Relaxed structures: Y2Ni4Ga3Si

One point defect at a time was put into Y2Ni4Ga3Si: Ga-on-Ni antisite (site 1 of 3); Ni vacancy (site 2 of 3); Y vacancy. The perfect cell has 30 atoms. Its lattice was held, and the atoms relaxed.

Y2Ni4Ga3Si (P-4m2), relaxed in r2SCAN:
{"group": "P-4m2", "cell": {"a": 3.99, "c": 9.837}, "sites": [["Ga", "1c", 0.5, 0.5, 0.5], ["Ga", "2g", 0, 0.5, 0.1318], ["Ni", "1a", 0, 0, 0], ["Ni", "1b", 0.5, 0.5, 0], ["Ni", "2g", 0, 0.5, 0.3737], ["Si", "1d", 0, 0, 0.5], ["Y", "2g", 0, 0.5, 0.7439]]}

Y2Ni4Ga3Si (P-4m2), relaxed in PBEsol:
{"group": "P-4m2", "cell": {"a": 3.97, "c": 9.766}, "sites": [["Ga", "1c", 0.5, 0.5, 0.5], ["Ga", "2g", 0, 0.5, 0.1324], ["Ni", "1a", 0, 0, 0], ["Ni", "1b", 0.5, 0.5, 0], ["Ni", "2g", 0, 0.5, 0.3734], ["Si", "1d", 0, 0, 0.5], ["Y", "2g", 0, 0.5, 0.7447]]}

Y2Ni4Ga3Si (P-4m2), relaxed in r2SCAN+rVV10:
{"group": "P-4m2", "cell": {"a": 3.975, "c": 9.81}, "sites": [["Ga", "1c", 0.5, 0.5, 0.5], ["Ga", "2g", 0, 0.5, 0.132], ["Ni", "1a", 0, 0, 0], ["Ni", "1b", 0.5, 0.5, 0], ["Ni", "2g", 0, 0.5, 0.3734], ["Si", "1d", 0, 0, 0.5], ["Y", "2g", 0, 0.5, 0.7443]]}

A neutral Ga-on-Ni antisite (site 1 of 3) in Y2Ni4Ga3Si (P-4m2), 30-atom cell, relaxed in r2SCAN:
{"group": "C222", "cell": {"a": 5.642, "b": 16.926, "c": 9.837}, "sites": [["Ga", "2a", 0, 0, 0], ["Ga", "2c", 0, 0.5, 0.5], ["Ga", "4h", 0, 0.1701, 0.5], ["Ga", "4k", 0.25, 0.25, 0.1256], ["Ga", "8l", 0.2372, 0.4152, 0.8588], ["Ni", "2b", 0, 0.5, 0], ["Ni", "4g", 0, 0.1634, 0], ["Ni", "4g", 0, 0.3359, 0], ["Ni", "4k", 0.25, 0.25, 0.3683], ["Ni", "8l", 0.2495, 0.0847, 0.6201], ["Si", "2d", 0, 0, 0.5], ["Si", "4h", 0, 0.331, 0.5], ["Y", "4k", 0.25, 0.25, 0.7486], ["Y", "8l", 0.2469, 0.0843, 0.2594]]}

A neutral Ga-on-Ni antisite (site 1 of 3) in Y2Ni4Ga3Si (P-4m2), 30-atom cell, relaxed in PBEsol:
{"group": "C222", "cell": {"a": 5.615, "b": 16.845, "c": 9.766}, "sites": [["Ga", "2a", 0, 0, 0], ["Ga", "2c", 0, 0.5, 0.5], ["Ga", "4h", 0, 0.1707, 0.5], ["Ga", "4k", 0.25, 0.25, 0.1243], ["Ga", "8l", 0.2367, 0.4155, 0.8574], ["Ni", "2b", 0, 0.5, 0], ["Ni", "4g", 0, 0.1621, 0], ["Ni", "4g", 0, 0.3367, 0], ["Ni", "4k", 0.25, 0.25, 0.3665], ["Ni", "8l", 0.2492, 0.085, 0.6197], ["Si", "2d", 0, 0, 0.5], ["Si", "4h", 0, 0.3307, 0.5], ["Y", "4k", 0.25, 0.25, 0.7501], ["Y", "8l", 0.2466, 0.0845, 0.2593]]}

A neutral Ga-on-Ni antisite (site 1 of 3) in Y2Ni4Ga3Si (P-4m2), 30-atom cell, relaxed in r2SCAN+rVV10:
{"group": "C222", "cell": {"a": 5.622, "b": 16.866, "c": 9.81}, "sites": [["Ga", "2a", 0, 0, 0], ["Ga", "2c", 0, 0.5, 0.5], ["Ga", "4h", 0, 0.1701, 0.5], ["Ga", "4k", 0.25, 0.25, 0.1257], ["Ga", "8l", 0.2373, 0.4152, 0.8586], ["Ni", "2b", 0, 0.5, 0], ["Ni", "4g", 0, 0.1634, 0], ["Ni", "4g", 0, 0.3359, 0], ["Ni", "4k", 0.25, 0.25, 0.368], ["Ni", "8l", 0.2495, 0.0848, 0.6204], ["Si", "2d", 0, 0, 0.5], ["Si", "4h", 0, 0.331, 0.5], ["Y", "4k", 0.25, 0.25, 0.7489], ["Y", "8l", 0.2469, 0.0843, 0.2591]]}

A neutral Ni vacancy (site 2 of 3) in Y2Ni4Ga3Si (P-4m2), 30-atom cell, relaxed in r2SCAN:
{"group": "C222", "cell": {"a": 5.642, "b": 16.926, "c": 9.837}, "sites": [["Ga", "2c", 0, 0.5, 0.5], ["Ga", "4h", 0, 0.1576, 0.5], ["Ga", "4k", 0.25, 0.25, 0.1488], ["Ga", "8l", 0.2264, 0.416, 0.8905], ["Ni", "2a", 0, 0, 0], ["Ni", "4g", 0, 0.1699, 0], ["Ni", "4g", 0, 0.3182, 0], ["Ni", "4k", 0.25, 0.25, 0.3906], ["Ni", "8l", 0.2448, 0.4207, 0.6407], ["Si", "2d", 0, 0, 0.5], ["Si", "4h", 0, 0.34, 0.5], ["Y", "4k", 0.25, 0.25, 0.7341], ["Y", "8l", 0.2388, 0.0824, 0.246]]}

A neutral Ni vacancy (site 2 of 3) in Y2Ni4Ga3Si (P-4m2), 30-atom cell, relaxed in PBEsol:
{"group": "C222", "cell": {"a": 5.615, "b": 16.845, "c": 9.766}, "sites": [["Ga", "2c", 0, 0.5, 0.5], ["Ga", "4h", 0, 0.1578, 0.5], ["Ga", "4k", 0.25, 0.25, 0.1498], ["Ga", "8l", 0.2186, 0.4177, 0.8925], ["Ni", "2a", 0, 0, 0], ["Ni", "4g", 0, 0.1683, 0], ["Ni", "4g", 0, 0.3168, 0], ["Ni", "4k", 0.25, 0.25, 0.3902], ["Ni", "8l", 0.2446, 0.4207, 0.6421], ["Si", "2d", 0, 0, 0.5], ["Si", "4h", 0, 0.34, 0.5], ["Y", "4k", 0.25, 0.25, 0.7356], ["Y", "8l", 0.2359, 0.0824, 0.2458]]}

A neutral Ni vacancy (site 2 of 3) in Y2Ni4Ga3Si (P-4m2), 30-atom cell, relaxed in r2SCAN+rVV10:
{"group": "C222", "cell": {"a": 5.622, "b": 16.866, "c": 9.81}, "sites": [["Ga", "2c", 0, 0.5, 0.5], ["Ga", "4h", 0, 0.1574, 0.5], ["Ga", "4k", 0.25, 0.25, 0.1491], ["Ga", "8l", 0.2242, 0.4165, 0.8914], ["Ni", "2a", 0, 0, 0], ["Ni", "4g", 0, 0.1695, 0], ["Ni", "4g", 0, 0.3178, 0], ["Ni", "4k", 0.25, 0.25, 0.3906], ["Ni", "8l", 0.2445, 0.4208, 0.6416], ["Si", "2d", 0, 0, 0.5], ["Si", "4h", 0, 0.3401, 0.5], ["Y", "4k", 0.25, 0.25, 0.7346], ["Y", "8l", 0.2381, 0.0824, 0.2456]]}

A neutral Y vacancy in Y2Ni4Ga3Si (P-4m2), 30-atom cell, relaxed in r2SCAN:
29
Lattice="3.9895 3.9895 0 -3.9895 7.979 0 0 0 9.8365" pbc="T T T"
Ni 1.946 2.074 0.014
Ni 3.894 4.029 0.009
Ni -1.889 5.831 0.014
Ni 0.14 7.867 0.026
Ga -1.986 7.952 1.141
Ga 1.928 4.038 1.374
Ga -1.883 3.87 1.463
Y 0.002 9.951 2.426
Y -0.045 6.018 2.6
Ni -2.059 8.015 3.533
Ni 2.02 3.929 3.705
Ni 1.951 8.034 3.819
Ga 2.101 5.946 4.846
Si 0.026 3.942 4.891
Ga -2.083 6.114 4.927
Si -3.973 7.972 4.918
Si -0.107 8.05 4.91
Ga -2.012 9.917 4.899
Ni 0.006 6.009 6.026
Ni 0.026 1.975 6.195
Ni -0.041 9.985 6.256
Y -2.001 4.008 7.217
Y 2.01 3.964 7.311
Y -2.028 7.997 7.426
Ga 0.015 5.976 8.412
Ga -0.059 2.047 8.563
Ga 0.029 9.932 8.666
Ni -0.016 4.049 9.822
Ni 1.934 5.989 9.833

A neutral Y vacancy in Y2Ni4Ga3Si (P-4m2), 30-atom cell, relaxed in PBEsol:
29
Lattice="3.9704 3.9704 0 -3.9704 7.9407 0 0 0 9.7663" pbc="T T T"
Ni 1.92 2.096 0.008
Ni 3.843 4.026 0.005
Ni -1.866 5.777 0.022
Ni 0.166 7.814 0.034
Ga -1.982 7.92 1.096
Ga 1.912 4.024 1.408
Ga -1.838 3.815 1.465
Y 0.009 9.893 2.383
Y -0.057 6.002 2.574
Ni -2.049 7.97 3.476
Ni 2.015 3.906 3.708
Ni 1.935 8.011 3.787
Ga 2.078 5.932 4.81
Si 0.018 3.935 4.859
Ga -2.078 6.092 4.895
Si -3.944 7.929 4.883
Si -0.109 8.016 4.872
Ga -1.993 9.852 4.863
Ni -0.001 5.989 5.984
Ni 0.027 1.966 6.141
Ni -0.041 9.936 6.233
Y -1.997 3.995 7.175
Y 2.003 3.942 7.255
Y -2.021 7.96 7.395
Ga 0.017 5.945 8.337
Ga -0.067 2.044 8.482
Ga 0.029 9.883 8.624
Ni 0.006 4.031 9.745
Ni 1.922 5.938 9.756

A neutral Y vacancy in Y2Ni4Ga3Si (P-4m2), 30-atom cell, relaxed in r2SCAN+rVV10:
29
Lattice="3.9754 3.9754 0 -3.9754 7.9508 0 0 0 9.8096" pbc="T T T"
Ni 1.934 2.071 0.015
Ni 3.876 4.02 0.012
Ni -1.879 5.804 0.017
Ni 0.147 7.836 0.028
Ga -1.978 7.924 1.131
Ga 1.918 4.025 1.375
Ga -1.866 3.846 1.468
Y 0.004 9.914 2.411
Y -0.046 5.999 2.592
Ni -2.057 7.992 3.511
Ni 2.015 3.912 3.692
Ni 1.942 8.008 3.812
Ga 2.094 5.923 4.829
Si 0.028 3.926 4.875
Ga -2.078 6.099 4.912
Si -3.959 7.944 4.904
Si -0.111 8.024 4.895
Ga -2.002 9.881 4.887
Ni 0.005 5.988 6.007
Ni 0.026 1.967 6.179
Ni -0.041 9.95 6.248
Y -1.996 3.995 7.198
Y 2.003 3.95 7.294
Y -2.02 7.969 7.414
Ga 0.016 5.954 8.384
Ga -0.061 2.041 8.535
Ga 0.028 9.897 8.647
Ni -0.015 4.034 9.794
Ni 1.927 5.966 9.805
